Relaxed structures from a DFT study of Ti on Si's site in Si3N4 (P63/m)

They can include metastable forms and reference structures, such as a clean host or a free molecule. Learned potentials proposed many of the starting structures, and made any amorphous part.

A periodic cell (N48Si35Ti), relaxed in r2SCAN:
84
Lattice="3.8028 -6.5866 5.8122 -7.6055 0 5.8122 -3.8028 -6.5866 -5.8122" pbc="T T T"
N -2.78 -8.762 -2.176
N -6.236 -6.412 -2.15
N -2.416 -4.603 -2.172
Si -4.015 -3.925 -2.121
N -1.102 -11.029 -0.885
Si -3.583 -9.277 -0.727
N -5.162 -8.56 -0.72
N -9.003 -6.801 -0.735
N -1.432 -6.774 -0.732
Si -6.216 -5.442 -0.712
Si -1.584 -5.05 -0.72
N -4.809 -4.431 -0.677
N -1.372 -1.962 -0.733
Ti -0.284 -10.503 0.731
N -7.597 -8.78 0.717
N -2.742 -8.803 0.728
N 0.029 -8.643 0.728
Si -6.006 -8.108 0.728
Si -8.977 -7.737 0.726
Si -1.391 -7.697 0.729
N -6.197 -6.388 0.739
N -2.41 -4.597 0.737
Si -4.001 -3.912 0.749
N -3.795 -2.194 0.729
Si -2.203 -1.515 0.726
Si -2.474 -12.051 2.216
Si -5.413 -11.661 2.171
N -3.828 -10.987 2.173
Si -3.587 -9.276 2.181
N -5.165 -8.555 2.178
N -9.003 -6.799 2.188
N -1.436 -6.777 2.191
Si -6.212 -5.434 2.184
Si 1.39 -5.42 2.169
Si -9.169 -5.075 2.197
Si -1.583 -5.053 2.188
N -7.584 -4.388 2.196
N -4.812 -4.416 2.186
N 0.008 -4.382 2.184
Si -7.385 -2.674 2.181
Si 0.219 -2.667 2.179
N -1.367 -1.964 2.181
N -1.102 -11.039 2.343
N -6.232 -11.207 3.626
Si -7.816 -10.497 3.579
N -7.597 -8.781 3.628
N -2.781 -8.766 3.629
N -0.006 -8.796 3.641
Si -6.004 -8.104 3.633
Si 1.586 -8.122 3.619
Si -8.983 -7.743 3.638
Si -1.381 -7.746 3.631
N -6.191 -6.38 3.636
N 1.364 -6.408 3.597
N -2.426 -4.607 3.635
Si -4.009 -3.912 3.628
N -6.58 -2.172 3.632
N -3.797 -2.204 3.623
Si -2.208 -1.535 3.641
Si -5.174 -1.16 3.627
Si 1.332 -5.462 5.045
Si -5.368 -11.666 5.067
N -3.783 -10.977 5.07
Si -3.583 -9.263 5.082
N -5.161 -8.548 5.082
N -1.41 -6.797 5.085
Si -6.215 -5.415 5.077
Si -1.607 -5.074 5.085
N -7.598 -4.381 5.089
N -4.821 -4.395 5.066
N -0.023 -4.4 5.085
Si -7.39 -2.664 5.084
N -6.148 -11.238 6.538
N -2.777 -8.768 6.537
Si -5.974 -8.06 6.533
Si -1.378 -7.748 6.536
N 1.414 -6.372 6.536
N -6.149 -6.343 6.526
N -2.441 -4.626 6.531
Si -4.014 -3.906 6.512
N -6.583 -2.164 6.538
N -5.163 -8.551 7.986
N -1.406 -6.796 7.986
N -4.819 -4.399 7.951

A periodic cell (N48Si35Ti, charge +2), relaxed in r2SCAN:
84
Lattice="3.8028 -6.5866 5.8122 -7.6055 0 5.8122 -3.8028 -6.5866 -5.8122" pbc="T T T"
N -2.773 -8.775 -2.186
N -2.422 -4.534 -2.173
N -6.27 -6.44 -2.137
N -1.156 -11.07 -0.91
Si -3.611 -9.326 -0.782
N -1.517 -6.733 -0.763
N -5.141 -8.545 -0.704
N -9.059 -6.728 -0.7
Si -6.236 -5.453 -0.714
Si -1.581 -4.968 -0.746
N -4.823 -4.437 -0.692
N -1.361 -1.988 -0.73
Ti -0.75 -10.269 0.727
N -2.681 -8.851 0.717
N -7.618 -8.773 0.748
Si -6.019 -8.109 0.733
Si -8.993 -7.706 0.73
Si -2.003 -7.281 0.723
N -6.214 -6.39 0.74
N -2.457 -4.695 0.739
N -3.776 -2.221 0.713
Si -2.193 -1.537 0.724
Si -4.042 -3.925 0.751
Si -2.512 -12.109 2.223
N -3.846 -11.015 2.161
Si -3.604 -9.332 2.225
N -5.135 -8.533 2.17
N -9.067 -6.732 2.171
N -1.507 -6.744 2.208
Si 1.361 -5.47 2.165
Si -6.242 -5.437 2.184
Si -9.196 -4.991 2.206
Si -1.589 -4.981 2.227
N -7.597 -4.369 2.192
N -4.832 -4.428 2.198
N 0.008 -4.389 2.176
Si -7.282 -2.673 2.212
Si 0.226 -2.671 2.168
N -1.374 -1.998 2.187
N -1.134 -11.104 2.35
N 0.017 -8.797 3.516
N -6.248 -11.159 3.607
Si -7.85 -10.504 3.582
N -2.7 -8.835 3.596
Si -5.978 -8.086 3.635
Si 1.628 -8.126 3.612
Si -1.355 -7.761 3.625
Si -9 -7.727 3.609
N -6.262 -6.384 3.627
N 1.297 -6.435 3.597
Si -4.051 -3.91 3.65
Si -2.211 -1.556 3.649
Si -0.239 -10.512 3.666
N -7.605 -8.764 3.702
N -2.446 -4.581 3.654
N -6.504 -2.211 3.677
N -3.804 -2.202 3.666
Si -5.162 -1.129 3.663
Si -5.399 -11.585 5.043
N -4.969 -8.4 5.007
Si 1.284 -5.512 5.042
N -3.794 -10.966 5.071
Si -3.487 -9.271 5.07
N -1.411 -6.816 5.076
Si -6.243 -5.464 5.087
Si -1.643 -5.093 5.096
N -7.592 -4.384 5.113
N -4.842 -4.449 5.09
N -0.049 -4.424 5.093
Si -7.361 -2.665 5.096
N -6.226 -10.958 6.53
N -6.703 -9.544 6.518
N -2.703 -8.811 6.541
Si -5.691 -8.106 6.532
Si -1.344 -7.751 6.544
N -6.267 -6.476 6.528
N 1.37 -6.407 6.535
N -2.465 -4.627 6.533
Si -4.042 -3.913 6.521
N -6.574 -2.163 6.548
N -4.847 -4.438 7.947
N -1.409 -6.8 7.999
Si -1.641 -5.085 7.975
N -4.968 -8.407 8.052

A periodic cell (N48Si35Ti, charge -2), relaxed in r2SCAN:
84
Lattice="3.8028 -6.5866 5.8122 -7.6055 0 5.8122 -3.8028 -6.5866 -5.8122" pbc="T T T"
N -2.786 -8.746 -2.176
N -6.262 -6.397 -2.206
N -2.382 -4.591 -2.141
Si -3.973 -3.918 -2.053
N -1.062 -11.022 -1.041
Si -6.234 -5.449 -0.766
Si -3.587 -9.28 -0.724
N -5.157 -8.527 -0.721
N -9.021 -6.799 -0.736
N -1.444 -6.772 -0.731
Si -1.562 -5.052 -0.709
N -1.379 -2.019 -0.723
N -4.803 -4.469 -0.637
Ti -0.55 -10.516 0.732
N -7.595 -8.774 0.702
N -2.729 -8.807 0.73
N -0.002 -8.617 0.736
Si -6.006 -8.09 0.724
Si -8.983 -7.729 0.727
Si -1.383 -7.688 0.739
N -6.227 -6.378 0.73
Si -2.235 -1.611 0.735
N -2.401 -4.61 0.754
Si -4.017 -3.971 0.78
N -3.831 -2.267 0.756
Si -2.379 -11.952 2.035
Si -5.381 -11.668 2.169
N -3.827 -10.978 2.17
Si -3.582 -9.287 2.183
N -5.15 -8.523 2.175
N -9.011 -6.791 2.189
N -1.459 -6.778 2.213
Si -6.249 -5.436 2.187
Si 1.421 -5.432 2.229
Si -9.227 -5.057 2.167
Si -1.567 -5.056 2.208
N -4.822 -4.455 2.216
N -7.614 -4.388 2.199
N 0.025 -4.395 2.194
Si -7.411 -2.675 2.19
Si 0.22 -2.682 2.191
N -1.379 -2.022 2.192
N -1.05 -11.056 2.501
Si -7.769 -10.481 3.522
N -6.198 -11.192 3.602
N -7.583 -8.759 3.586
N -2.79 -8.767 3.642
Si -5.997 -8.092 3.636
Si -1.382 -7.753 3.649
Si -8.98 -7.739 3.637
N -2.426 -4.617 3.645
Si -4.004 -3.918 3.633
N -6.582 -2.185 3.639
N -3.8 -2.21 3.627
Si -2.213 -1.497 3.629
Si -5.174 -1.159 3.631
N 0.002 -8.782 3.701
Si 1.583 -8.079 3.651
N -6.203 -6.374 3.65
N 1.377 -6.385 3.663
Si -5.416 -11.649 5.099
N -3.805 -10.98 5.081
Si -3.6 -9.273 5.091
N -5.171 -8.54 5.091
N -1.436 -6.809 5.103
Si -6.199 -5.428 5.107
Si -1.587 -5.082 5.091
N -7.575 -4.391 5.117
N -4.811 -4.4 5.066
N -0.033 -4.388 5.078
Si -7.388 -2.675 5.093
Si 1.424 -5.356 5.234
N -6.228 -11.255 6.538
N -2.793 -8.779 6.548
Si -1.379 -7.77 6.545
N 1.337 -6.524 6.537
N -2.429 -4.624 6.531
Si -3.998 -3.904 6.498
N -6.583 -2.168 6.547
Si -6.017 -8.081 6.552
N -6.127 -6.347 6.556
N -4.806 -4.386 7.913
N -5.177 -8.542 8.007
N -1.43 -6.811 7.986

A periodic cell (N48Si35Ti, charge -2, atomic moments summing to 1.5 μB), relaxed in r2SCAN:
84
Lattice="3.8028 -6.5866 5.8122 -7.6055 0 5.8122 -3.8028 -6.5866 -5.8122" pbc="T T T"
N -2.786 -8.759 -2.173
N -2.381 -4.569 -2.154
N -6.306 -6.442 -2.135
Si -4.01 -3.975 -2.098
N -1.112 -11.121 -1.024
Si -3.566 -9.304 -0.72
N -5.149 -8.56 -0.709
N -9.018 -6.797 -0.729
N -1.478 -6.757 -0.736
Si -6.234 -5.451 -0.72
Si -1.575 -5.039 -0.72
N -1.377 -1.975 -0.732
N -4.801 -4.475 -0.633
Ti -0.542 -10.357 0.736
N -7.594 -8.774 0.711
N -2.707 -8.831 0.731
N 0.056 -8.482 0.746
Si -6 -8.107 0.736
Si -8.982 -7.723 0.734
Si -1.378 -7.668 0.737
N -3.805 -2.22 0.744
Si -2.215 -1.533 0.729
N -6.21 -6.392 0.751
N -2.394 -4.583 0.751
Si -4.002 -3.936 0.766
Si -2.441 -12.049 2.2
Si -5.403 -11.665 2.18
N -3.828 -11.001 2.165
Si -3.57 -9.304 2.184
N -5.149 -8.55 2.183
N -9.005 -6.793 2.197
N -1.501 -6.767 2.216
Si -6.233 -5.439 2.195
Si 1.413 -5.419 2.19
Si -9.22 -5.048 2.16
Si -1.578 -5.05 2.203
N -7.592 -4.392 2.211
N -4.812 -4.439 2.202
N 0.016 -4.386 2.192
Si -7.388 -2.684 2.19
Si 0.22 -2.67 2.187
N -1.373 -1.98 2.19
N -1.082 -11.173 2.481
N -6.205 -11.189 3.617
Si -7.805 -10.52 3.574
N -7.594 -8.785 3.627
N -2.78 -8.786 3.636
Si -6.001 -8.112 3.648
Si 1.565 -8.135 3.614
Si -1.382 -7.767 3.632
Si -8.982 -7.742 3.647
N -6.193 -6.383 3.649
N 1.299 -6.436 3.59
N -2.422 -4.597 3.647
Si -4.006 -3.912 3.628
N -6.57 -2.184 3.641
N -3.8 -2.212 3.623
Si -5.171 -1.155 3.639
N -0.018 -8.828 3.664
Si -2.211 -1.537 3.652
Si -5.417 -11.639 5.117
N -3.792 -10.984 5.078
Si -3.584 -9.279 5.088
N -5.137 -8.523 5.089
N -1.435 -6.813 5.092
Si 1.359 -5.458 5.064
Si -6.197 -5.41 5.088
Si -1.604 -5.087 5.092
N -7.583 -4.381 5.109
N -4.812 -4.382 5.059
N -0.034 -4.415 5.087
Si -7.391 -2.663 5.09
N -6.187 -11.204 6.544
N -2.772 -8.788 6.545
Si -5.965 -8.036 6.543
Si -1.38 -7.761 6.543
N 1.366 -6.417 6.537
N -6.07 -6.306 6.533
N -2.439 -4.632 6.534
Si -4.006 -3.903 6.507
N -6.585 -2.163 6.545
N -4.81 -4.383 7.926
N -5.14 -8.528 7.997
N -1.427 -6.807 7.988

A periodic cell (N48Si35Ti, charge -4), relaxed in r2SCAN:
84
Lattice="3.8028 -6.5866 5.8122 -7.6055 0 5.8122 -3.8028 -6.5866 -5.8122" pbc="T T T"
N -2.78 -8.728 -2.201
N -6.275 -6.371 -2.202
N -2.399 -4.567 -2.167
Si -6.019 -8.09 -2.124
Si -6.235 -5.437 -0.753
N -5.261 -8.543 -0.722
N -9.027 -6.766 -0.73
N -1.413 -6.75 -0.738
Si -1.582 -5.039 -0.734
N -4.806 -4.446 -0.695
N -1.411 -1.98 -0.724
Si -2.792 -9.643 -0.637
Ti -0.647 -10.429 0.478
Si -6.012 -8.096 0.679
Si -9.007 -7.705 0.739
Si -1.38 -7.666 0.747
N -6.236 -6.356 0.736
N -2.42 -4.587 0.729
Si -4.029 -3.933 0.737
N -3.847 -2.222 0.729
Si -2.248 -1.556 0.749
N -7.644 -8.76 0.751
N -2.788 -8.653 0.833
N 0.017 -8.568 0.794
Si -2.403 -11.974 2.109
Si -5.345 -11.614 2.134
N -3.789 -10.933 2.118
Si -9.221 -5.024 2.146
Si -3.625 -9.216 2.19
N -5.206 -8.514 2.188
N -8.997 -6.769 2.2
N -1.454 -6.727 2.219
Si -6.25 -5.431 2.186
Si 1.375 -5.422 2.201
Si -1.586 -5.019 2.194
N -7.597 -4.366 2.227
N -4.83 -4.427 2.189
N 0.004 -4.355 2.156
Si -7.408 -2.657 2.2
Si 0.183 -2.634 2.223
N -1.422 -2.003 2.195
N -1.04 -11.044 2.339
N -6.073 -11.082 3.562
Si -7.748 -10.633 3.59
Si -6.034 -8.123 3.647
Si 1.552 -8.075 3.633
Si -8.973 -7.764 3.647
Si -1.394 -7.717 3.642
N -6.22 -6.379 3.649
N 1.279 -6.399 3.604
N -2.457 -4.589 3.623
Si -4.023 -3.877 3.621
N -3.845 -2.176 3.592
N -6.599 -2.146 3.649
Si -5.193 -1.117 3.633
Si -0.206 -10.506 3.653
N -7.601 -8.846 3.658
N -0.029 -8.78 3.674
N -2.811 -8.729 3.656
N -8.211 -11.733 4.765
N 0.011 -4.453 4.991
Si -5.415 -11.606 5.1
N -3.782 -10.954 5.079
Si -3.601 -9.249 5.099
N -5.164 -8.507 5.102
N -1.465 -6.771 5.096
Si -6.22 -5.405 5.091
Si -1.569 -5.011 5.06
N -7.596 -4.356 5.101
N -4.827 -4.376 5.064
Si -7.416 -2.632 5.101
Si 1.517 -5.398 5.179
N -6.158 -11.134 6.536
Si -1.395 -7.723 6.535
N -6.133 -6.321 6.533
N -2.427 -4.591 6.514
Si -4.011 -3.884 6.521
N -2.795 -8.754 6.559
Si -6.013 -8.062 6.558
N 1.335 -6.468 6.568
N -6.627 -2.122 6.552
N -4.81 -4.419 7.944
N -5.162 -8.51 8.012
N -1.443 -6.767 7.981

A periodic cell (N48Si35Ti, charge -4, atomic moments summing to 1.2 μB), relaxed in r2SCAN:
84
Lattice="3.8028 -6.5866 5.8122 -7.6055 0 5.8122 -3.8028 -6.5866 -5.8122" pbc="T T T"
N -2.871 -8.534 -2.263
N -6.26 -6.428 -2.204
N -2.362 -4.588 -2.145
Si -3.982 -3.953 -2.127
N -1.68 -10.43 -1.176
Si -3.323 -9.447 -0.796
Si -6.228 -5.469 -0.779
N -5.102 -8.602 -0.735
N -8.993 -6.788 -0.734
N -1.405 -6.771 -0.72
Si -1.558 -5.064 -0.706
N -4.779 -4.521 -0.678
N -1.379 -1.997 -0.701
Ti -0.569 -10.664 0.516
N -7.57 -8.774 0.695
N 0.032 -8.662 0.707
Si -5.947 -8.127 0.69
Si -8.945 -7.714 0.725
Si -1.34 -7.728 0.741
N -6.198 -6.396 0.725
N -3.841 -2.369 0.732
Si -2.297 -1.631 0.741
N -2.726 -8.783 0.756
N -2.388 -4.65 0.764
Si -4.014 -4.045 0.759
Si -2.408 -12.021 2.008
Si -5.411 -11.667 2.198
N -3.836 -10.99 2.18
Si -3.573 -9.298 2.169
N -5.136 -8.526 2.183
N -8.943 -6.758 2.169
N -1.403 -6.784 2.215
Si -6.239 -5.454 2.188
Si -1.543 -5.063 2.223
Si -9.189 -5.035 2.163
N -4.804 -4.492 2.215
N -7.575 -4.374 2.211
N 0.039 -4.357 2.226
Si -7.37 -2.657 2.179
Si 0.212 -2.622 2.168
N -1.404 -2.021 2.16
Si 1.454 -5.389 2.274
N -1.04 -11.115 2.422
N -6.243 -11.185 3.634
N -2.77 -8.793 3.628
N -7.567 -8.695 3.563
Si -5.981 -8.084 3.638
Si -1.379 -7.77 3.645
Si -8.972 -7.698 3.616
N -2.441 -4.639 3.644
Si -4.007 -3.923 3.639
N -3.795 -2.217 3.618
Si -5.166 -1.155 3.643
Si -7.859 -10.403 3.71
N 0.015 -8.794 3.681
Si 1.601 -8.077 3.654
N -6.178 -6.36 3.67
N 1.464 -6.369 3.697
N -6.571 -2.189 3.655
Si -2.175 -1.531 3.654
Si -5.414 -11.626 5.105
N -3.78 -10.977 5.077
Si -3.56 -9.263 5.103
N -5.131 -8.513 5.095
N -1.496 -6.835 5.08
Si -6.192 -5.419 5.133
Si -1.631 -5.111 5.111
N -0.099 -4.475 5.138
N -7.576 -4.381 5.134
N -4.808 -4.388 5.092
Si -7.387 -2.662 5.099
Si 1.427 -5.395 5.293
N -6.565 -2.144 6.531
N -6.157 -11.223 6.554
N -2.741 -8.771 6.553
Si -6.015 -8.086 6.554
Si -1.251 -7.728 6.556
N 0.875 -6.652 6.595
N -6.119 -6.331 6.592
N -2.462 -4.658 6.553
Si -3.997 -3.9 6.552
N -5.149 -8.533 8.012
N -1.491 -6.811 8.023
N -4.777 -4.365 7.98

A periodic cell (N48Si35Ti, charge -3, atomic moments summing to 0.8 μB), relaxed in r2SCAN:
84
Lattice="3.8028 -6.5866 5.8122 -7.6055 0 5.8122 -3.8028 -6.5866 -5.8122" pbc="T T T"
N -2.793 -8.744 -2.172
N -6.328 -6.406 -2.199
N -2.343 -4.555 -2.129
Si -3.973 -3.979 -2.076
N -1.026 -11.148 -1.062
Si -6.25 -5.456 -0.779
Si -3.599 -9.278 -0.723
N -5.17 -8.523 -0.724
N -9.037 -6.788 -0.731
N -1.457 -6.76 -0.735
Si -1.555 -5.041 -0.707
N -1.386 -2.019 -0.723
N -4.803 -4.498 -0.638
Ti -0.609 -10.428 0.738
N -7.605 -8.769 0.703
N -2.74 -8.784 0.723
N 0.02 -8.544 0.737
Si -6.015 -8.085 0.723
Si -8.993 -7.717 0.73
Si -1.384 -7.673 0.738
N -6.24 -6.377 0.734
Si -2.252 -1.622 0.733
N -2.396 -4.606 0.758
Si -4.022 -3.989 0.771
N -3.844 -2.289 0.752
Si -2.37 -11.93 1.968
Si -5.375 -11.66 2.174
N -3.829 -10.967 2.178
Si -3.588 -9.283 2.175
N -5.16 -8.515 2.175
N -9.014 -6.782 2.192
N -1.483 -6.773 2.218
Si -6.256 -5.438 2.189
Si 1.42 -5.432 2.244
Si -1.569 -5.054 2.213
Si -9.234 -5.036 2.164
N -4.819 -4.471 2.215
N -7.604 -4.382 2.212
N 0.021 -4.391 2.194
Si -7.407 -2.672 2.192
Si 0.213 -2.677 2.193
N -1.388 -2.022 2.193
N -0.947 -11.274 2.513
Si -7.776 -10.511 3.543
N -6.18 -11.166 3.6
N -7.598 -8.772 3.601
N -2.788 -8.776 3.632
Si -6.011 -8.099 3.642
Si 1.562 -8.088 3.646
Si -1.377 -7.767 3.642
Si -8.986 -7.736 3.64
N -2.432 -4.613 3.645
Si -4.007 -3.915 3.627
N -6.58 -2.181 3.644
N -3.81 -2.211 3.62
Si -2.228 -1.483 3.626
Si -5.175 -1.147 3.634
N -0.014 -8.823 3.682
N -6.21 -6.375 3.656
N 1.316 -6.402 3.654
Si -5.426 -11.625 5.113
N -3.803 -10.973 5.084
Si -3.596 -9.273 5.087
N -5.156 -8.519 5.089
N -1.451 -6.815 5.098
Si -6.192 -5.42 5.111
Si -1.592 -5.085 5.089
N -7.567 -4.386 5.129
N -4.807 -4.394 5.061
N -0.05 -4.38 5.067
Si -7.393 -2.667 5.095
Si 1.416 -5.342 5.283
N -6.203 -11.194 6.544
N -2.791 -8.779 6.547
Si -1.374 -7.77 6.545
N 1.249 -6.563 6.532
N -2.432 -4.623 6.531
Si -4.001 -3.902 6.502
Si -6 -8.059 6.554
N -6.097 -6.325 6.557
N -6.59 -2.161 6.55
N -4.808 -4.381 7.913
N -5.164 -8.526 8.009
N -1.447 -6.807 7.984

A periodic cell (N48Si35Ti, charge -1, atomic moments summing to 0.8 μB), relaxed in r2SCAN:
84
Lattice="3.8028 -6.5866 5.8122 -7.6055 0 5.8122 -3.8028 -6.5866 -5.8122" pbc="T T T"
N -2.782 -8.754 -2.18
N -2.403 -4.59 -2.168
N -6.255 -6.426 -2.143
Si -4.01 -3.932 -2.098
N -1.123 -11.033 -0.982
Si -3.571 -9.285 -0.728
N -5.153 -8.559 -0.716
N -9 -6.806 -0.741
N -1.449 -6.764 -0.737
Si -6.219 -5.442 -0.716
Si -1.578 -5.043 -0.725
N -1.371 -1.965 -0.735
N -4.802 -4.443 -0.649
Ti -0.403 -10.49 0.728
N -7.591 -8.779 0.707
N -2.727 -8.815 0.728
N 0.016 -8.592 0.732
Si -6 -8.107 0.73
Si -8.974 -7.731 0.725
Si -1.386 -7.683 0.73
N -6.199 -6.389 0.743
N -2.399 -4.586 0.74
N -3.793 -2.197 0.738
Si -2.202 -1.512 0.725
Si -3.997 -3.916 0.762
Si -2.449 -12.039 2.215
Si -5.404 -11.664 2.171
N -3.825 -10.992 2.163
Si -3.576 -9.287 2.182
N -5.154 -8.552 2.177
N -8.995 -6.8 2.19
N -1.462 -6.768 2.2
Si -6.22 -5.433 2.186
Si 1.403 -5.422 2.169
Si -9.191 -5.069 2.173
Si -1.576 -5.048 2.192
N -7.588 -4.39 2.199
N -4.809 -4.424 2.193
N 0.017 -4.381 2.184
Si -7.392 -2.678 2.18
Si 0.222 -2.665 2.179
N -1.368 -1.969 2.181
N -1.12 -11.05 2.433
N -6.219 -11.203 3.616
Si -7.806 -10.5 3.556
N -7.59 -8.779 3.61
N -2.784 -8.765 3.635
Si -6 -8.105 3.634
Si 1.58 -8.124 3.616
Si -8.977 -7.742 3.639
Si -1.382 -7.748 3.632
N -6.189 -6.381 3.637
N 1.346 -6.418 3.587
N -2.418 -4.601 3.638
Si -4.004 -3.914 3.626
N -6.577 -2.177 3.63
N -3.794 -2.21 3.62
Si -2.205 -1.536 3.644
Si -5.17 -1.162 3.627
N -0.008 -8.798 3.664
Si 1.357 -5.449 5.043
Si -5.387 -11.662 5.088
N -3.785 -10.98 5.069
Si -3.589 -9.269 5.084
N -5.16 -8.545 5.083
N -1.418 -6.801 5.088
Si -6.206 -5.416 5.079
Si -1.599 -5.077 5.087
N -7.588 -4.38 5.095
N -4.815 -4.393 5.059
N -0.022 -4.404 5.085
Si -7.388 -2.662 5.083
N -6.163 -11.262 6.535
N -2.777 -8.774 6.538
Si -5.996 -8.068 6.534
Si -1.379 -7.752 6.537
N 1.419 -6.375 6.534
N -6.127 -6.338 6.524
N -2.434 -4.626 6.529
Si -4.006 -3.906 6.501
N -6.58 -2.162 6.537
N -4.812 -4.395 7.924
N -5.162 -8.548 7.985
N -1.41 -6.802 7.984

A periodic cell (N48Si35Ti, charge +1, atomic moments summing to 0.6 μB), relaxed in r2SCAN:
84
Lattice="3.8028 -6.5866 5.8122 -7.6055 0 5.8122 -3.8028 -6.5866 -5.8122" pbc="T T T"
N -2.788 -8.766 -2.185
N -2.421 -4.546 -2.168
N -6.269 -6.429 -2.141
N -1.165 -11.044 -0.905
Si -3.617 -9.313 -0.767
N -1.507 -6.739 -0.753
N -5.162 -8.552 -0.71
N -9.056 -6.736 -0.701
Si -6.226 -5.445 -0.717
Si -1.605 -4.994 -0.718
N -4.819 -4.426 -0.693
N -1.361 -1.968 -0.727
Ti -0.797 -10.164 0.727
N -2.711 -8.897 0.716
N -7.623 -8.773 0.744
Si -6.021 -8.107 0.73
Si -9.001 -7.711 0.732
Si -1.568 -7.566 0.72
N -6.217 -6.387 0.737
N -2.433 -4.583 0.741
Si -4.029 -3.906 0.746
N -3.791 -2.196 0.714
Si -2.202 -1.526 0.726
Si -2.505 -12.086 2.22
N -3.856 -11.01 2.171
Si -3.608 -9.318 2.206
N -5.156 -8.544 2.17
N -9.063 -6.737 2.17
N -1.495 -6.747 2.196
Si 1.35 -5.468 2.168
Si -6.233 -5.434 2.181
Si -9.194 -4.998 2.207
Si -1.61 -5.005 2.197
N -7.591 -4.372 2.201
N -4.833 -4.416 2.189
N -0.004 -4.393 2.177
Si -7.291 -2.675 2.213
Si 0.211 -2.674 2.173
N -1.378 -1.978 2.187
N -1.14 -11.076 2.347
N 0.014 -8.789 3.528
N -6.251 -11.161 3.615
Si -7.855 -10.503 3.594
N -2.717 -8.815 3.593
Si -5.988 -8.09 3.631
Si 1.624 -8.117 3.619
Si -9.012 -7.715 3.617
Si -1.364 -7.745 3.619
N -6.247 -6.383 3.623
N 1.306 -6.425 3.604
N -2.456 -4.595 3.643
Si -4.051 -3.913 3.645
Si -2.217 -1.545 3.646
Si -0.234 -10.511 3.657
N -7.614 -8.761 3.696
N -6.513 -2.213 3.681
N -3.81 -2.202 3.662
Si -5.17 -1.132 3.663
N -4.983 -8.409 5.006
Si 1.288 -5.49 5.046
Si -5.395 -11.59 5.051
N -3.787 -10.966 5.063
Si -3.494 -9.268 5.064
N -1.425 -6.808 5.077
Si -6.253 -5.465 5.085
Si -1.646 -5.086 5.087
N -7.604 -4.393 5.112
N -4.849 -4.448 5.089
N -0.061 -4.418 5.081
Si -7.376 -2.675 5.1
N -6.189 -10.997 6.534
N -6.688 -9.592 6.527
N -2.717 -8.805 6.541
Si -5.716 -8.138 6.534
Si -1.36 -7.741 6.543
N -6.277 -6.489 6.529
N 1.365 -6.394 6.536
N -2.471 -4.627 6.53
Si -4.047 -3.912 6.523
N -6.581 -2.169 6.55
N -4.85 -4.441 7.949
N -1.427 -6.797 8.001
Si -1.644 -5.078 7.978
N -4.976 -8.408 8.056

A periodic cell (N48Si35Ti, charge -3, atomic moments summing to 0.7 μB), relaxed in r2SCAN:
84
Lattice="3.8028 -6.5866 5.8122 -7.6055 0 5.8122 -3.8028 -6.5866 -5.8122" pbc="T T T"
N -2.792 -8.751 -2.168
N -6.221 -6.437 -2.188
N -2.271 -4.524 -2.014
N -1.153 -11.008 -0.88
N -8.972 -6.837 -0.763
Si -6.154 -5.442 -0.758
N -4.722 -4.507 -0.772
Si -3.588 -9.277 -0.713
N -5.189 -8.593 -0.734
N -1.382 -6.797 -0.702
N -1.344 -1.954 -0.719
Si -1.511 -5.077 -0.647
N -7.595 -8.777 0.72
N -2.804 -8.731 0.702
Si -1.361 -7.768 0.742
Si -8.968 -7.712 0.743
N -6.192 -6.402 0.714
Si -3.975 -3.964 0.668
N -3.783 -2.225 0.723
Si -2.196 -1.521 0.726
N 0.01 -8.719 0.775
Si -5.968 -8.134 0.757
N -2.376 -4.62 0.781
Ti -0.26 -10.742 0.969
N -4.013 -11.078 2.121
N -4.816 -4.439 2.137
Si -2.595 -12.024 2.217
Si -3.37 -9.463 2.207
N -5.127 -8.623 2.178
N -9.032 -6.789 2.211
N -1.405 -6.802 2.203
Si 1.399 -5.451 2.174
Si -6.255 -5.443 2.164
Si -1.57 -5.095 2.214
Si -9.359 -5.032 2.221
N -7.623 -4.415 2.201
N 0.018 -4.4 2.21
Si -7.406 -2.724 2.186
Si 0.229 -2.679 2.191
N -1.369 -1.997 2.178
N -1.722 -10.586 2.414
Si -0.143 -10.591 3.405
N -6.297 -11.276 3.617
Si -7.859 -10.504 3.634
N -7.596 -8.788 3.613
Si -5.975 -8.151 3.607
Si 1.569 -8.156 3.627
Si -1.363 -7.778 3.648
N -6.168 -6.405 3.622
N 1.359 -6.43 3.604
N -2.436 -4.65 3.641
Si -4.014 -3.946 3.588
N -6.581 -2.218 3.64
N -3.799 -2.237 3.595
Si -2.213 -1.556 3.632
Si -5.183 -1.207 3.622
N -0.002 -8.815 3.672
N -2.852 -8.639 3.686
Si -8.973 -7.739 3.653
Si -5.329 -11.688 5.016
N -3.738 -10.989 4.991
Si 1.346 -5.444 5.042
N -4.824 -4.395 5.04
Si -3.602 -9.262 5.081
N -5.192 -8.592 5.098
N -1.381 -6.813 5.109
Si -6.184 -5.458 5.077
Si -1.62 -5.101 5.097
N -0.048 -4.409 5.091
Si -7.378 -2.688 5.102
N -7.532 -4.403 5.172
N -6.046 -11.285 6.444
N -2.783 -8.808 6.542
Si -1.381 -7.799 6.53
N -6.119 -6.383 6.528
N -2.529 -4.698 6.503
Si -4.048 -3.896 6.505
N -6.57 -2.165 6.55
Si -6.037 -8.133 6.55
N 1.435 -6.372 6.55
N -4.838 -4.391 7.949
N -5.153 -8.553 7.998
N -1.464 -6.861 7.98
Si -1.744 -5.144 7.966
